Relaxed structures: Bi2FeAlO6

A uniaxial stress strained Bi2FeAlO6 along [0001]. Positive strain is tensile. The atoms and the rest of the lattice relaxed, so that the only stress is the imposed one.

Bi2FeAlO6 (R3), +1% uniaxial strain along [0001], spin-polarized, relaxed in PBE (Quantum ESPRESSO):
{"group": "R3", "cell": {"a": 5.535, "c": 13.996}, "sites": [["Al", "3a", 0, 0, 0.2832], ["Bi", "3a", 0, 0, 0.5042], ["Bi", "3a", 0, 0, 0.999], ["Fe", "3a", 0, 0, 0.7754], ["O", "9b", 0.0036, 0.5652, 0.5501], ["O", "9b", 0.0223, 0.4522, 0.0447]]}

Bi2FeAlO6 (R3), +2% uniaxial strain along [0001], spin-polarized, relaxed in PBE (Quantum ESPRESSO):
{"group": "R3", "cell": {"a": 5.529, "c": 14.135}, "sites": [["Al", "3a", 0, 0, 0.7166], ["Bi", "3a", 0, 0, 0.0024], ["Bi", "3a", 0, 0, 0.497], ["Fe", "3a", 0, 0, 0.2247], ["O", "9b", 0.1055, 0.7688, 0.7827], ["O", "9b", 0.12, 0.3553, 0.2883]]}

Bi2FeAlO6 (R3), +3% uniaxial strain along [0001], spin-polarized, relaxed in PBE (Quantum ESPRESSO):
{"group": "R3", "cell": {"a": 5.525, "c": 14.274}, "sites": [["Al", "3a", 0, 0, 0.7164], ["Bi", "3a", 0, 0, 0.0038], ["Bi", "3a", 0, 0, 0.4982], ["Fe", "3a", 0, 0, 0.2249], ["O", "9b", 0.1058, 0.7694, 0.7821], ["O", "9b", 0.1211, 0.355, 0.288]]}

Bi2FeAlO6 (R3), +3% uniaxial strain along [0001], other dimensions held, spin-polarized, relaxed in PBE (Quantum ESPRESSO):
{"group": "R3", "cell": {"a": 5.541, "c": 14.274}, "sites": [["Al", "3a", 0, 0, 0.7165], ["Bi", "3a", 0, 0, 0.0042], ["Bi", "3a", 0, 0, 0.4985], ["Fe", "3a", 0, 0, 0.2253], ["O", "9b", 0.106, 0.7696, 0.782], ["O", "9b", 0.1214, 0.3551, 0.2878]]}
